Computed properties of Hg3Ge5CSi3 (P3m1)

This crystal was derived from Pb3Ge5CSi3 (P3m1; itself made from SiGe by substitution) by replacing Pb by Sn, then replacing Sn by Hg.

PBEsol: plane-wave DFT (VASP), gave the structure
PET-MAD-S 1.6: machine-learned potential, relaxed for itself

Computing times, on virtual CPUs of a shared server
Method | k-points | One run
PBEsol (VASP) | 9×9×2 | 4.1 min on 2 CPUs
r2SCAN (VASP) | 9×9×2 | 29 min on 2 CPUs
PET-MAD-S 1.6 | n/a | under 1 s on 1 CPU
One run is the wall time to compute the 12-atom cell from scratch, at fixed geometry with those k-points, plus any analysis of its bands, orbitals and charges, which differs between methods.

A machine-learned potential finds that this structure, once disturbed, distorts and gains at least 53 meV per atom. The density of states is a broadened average over interpolated bands, and can be 20% or more from the value at the Fermi level itself. The formation energy's elemental references include diamond-cubic C.

Property | Method and value
Formation energy (eV/atom) | PBEsol gives 0.445, PET-MAD-S 1.6 gives 0.478
Volume per atom (Å³) | PBEsol gives 21.90, PET-MAD-S 1.6 gives 22.11
Bulk modulus (GPa) | PET-MAD-S 1.6 gives 65
Density of states within 0.4 eV of E_F (states/eV per atom) | PBEsol gives 0.41

It has no band gap in PBEsol.

At 0 K, PET-MAD-S 1.6 finds it unstable, with imaginary vibration in a supercell of 48 atoms (down to 49i cm⁻¹). In PBEsol it is unstable against its elements.

The crystal is trigonal (P3m1). Its primitive cell in POSCAR format:
Hg3Ge5CSi3
1.0
3.797 0 0
-1.8985 3.2883 0
0 0 21.0463
C Si Ge Hg
1 3 5 3
Direct
0 0 0.8748
0 0 0.9615
0 0 0.5218
0.3333 0.6667 0.6782
0.3333 0.6667 0.009
0.6667 0.3333 0.2082
0 0 0.408
0.3333 0.6667 0.5632
0.6667 0.3333 0.7187
0.3333 0.6667 0.1305
0.6667 0.3333 0.331
0.6667 0.3333 0.8451